Relaxed structures: Mg2Al5

In Mg2Al5, one Mg atom in 10 was replaced by Ag, Cd or Hg. All runs used one cell of 35 atoms, in which the atoms and the lattice relaxed.

Mg2Al5 (I4/mmm), relaxed in PBEsol (VASP):
{"group": "I4/mmm", "cell": {"a": 2.907, "c": 29.288}, "sites": [["Al", "2b", 0, 0, 0.5], ["Al", "4e", 0, 0, 0.2159], ["Al", "4e", 0, 0, 0.3516], ["Mg", "4e", 0, 0, 0.0736]]}

Ag substituting for Mg in Mg2Al5 (I4/mmm), 1 in 10, relaxed in PBEsol (VASP):
{"group": "I4", "cell": {"a": 6.469, "c": 29.297}, "sites": [["Ag", "2a", 0, 0, 0.473], ["Al", "2a", 0, 0, 0.0473], ["Al", "2a", 0, 0, 0.1841], ["Al", "2a", 0, 0, 0.616], ["Al", "2a", 0, 0, 0.7515], ["Al", "2a", 0, 0, 0.9013], ["Al", "8c", 0.0979, 0.2996, 0.4005], ["Al", "8c", 0.098, 0.2998, 0.5479], ["Al", "8c", 0.1001, 0.3002, 0.6838], ["Al", "8c", 0.1004, 0.3002, 0.2517], ["Al", "8c", 0.1011, 0.299, 0.1156], ["Mg", "2a", 0, 0, 0.3261], ["Mg", "8c", 0.1012, 0.2995, 0.8267], ["Mg", "8c", 0.113, 0.302, 0.9739]]}

Cd substituting for Mg in Mg2Al5 (I4/mmm), 1 in 10, relaxed in PBEsol (VASP):
{"group": "I4", "cell": {"a": 6.496, "c": 29.328}, "sites": [["Al", "2a", 0, 0, 0.048], ["Al", "2a", 0, 0, 0.1844], ["Al", "2a", 0, 0, 0.6157], ["Al", "2a", 0, 0, 0.7513], ["Al", "2a", 0, 0, 0.9004], ["Al", "8c", 0.0998, 0.3, 0.6841], ["Al", "8c", 0.0999, 0.2999, 0.2516], ["Al", "8c", 0.1003, 0.3029, 0.3995], ["Al", "8c", 0.1005, 0.3029, 0.5489], ["Al", "8c", 0.1009, 0.2989, 0.1162], ["Cd", "2a", 0, 0, 0.4732], ["Mg", "2a", 0, 0, 0.3264], ["Mg", "8c", 0.1011, 0.2995, 0.826], ["Mg", "8c", 0.1059, 0.3006, 0.9738]]}

Hg substituting for Mg in Mg2Al5 (I4/mmm), 1 in 10, relaxed in PBEsol (VASP):
{"group": "I4", "cell": {"a": 6.492, "c": 29.372}, "sites": [["Al", "2a", 0, 0, 0.1006], ["Al", "2a", 0, 0, 0.2478], ["Al", "2a", 0, 0, 0.3845], ["Al", "2a", 0, 0, 0.8156], ["Al", "2a", 0, 0, 0.9512], ["Al", "8c", 0.0996, 0.3001, 0.8841], ["Al", "8c", 0.0997, 0.2997, 0.4516], ["Al", "8c", 0.1006, 0.3044, 0.5991], ["Al", "8c", 0.101, 0.3044, 0.7493], ["Al", "8c", 0.1011, 0.2985, 0.3164], ["Hg", "2a", 0, 0, 0.673], ["Mg", "2a", 0, 0, 0.5263], ["Mg", "8c", 0.1014, 0.2993, 0.0258], ["Mg", "8c", 0.1093, 0.3011, 0.1739]]}
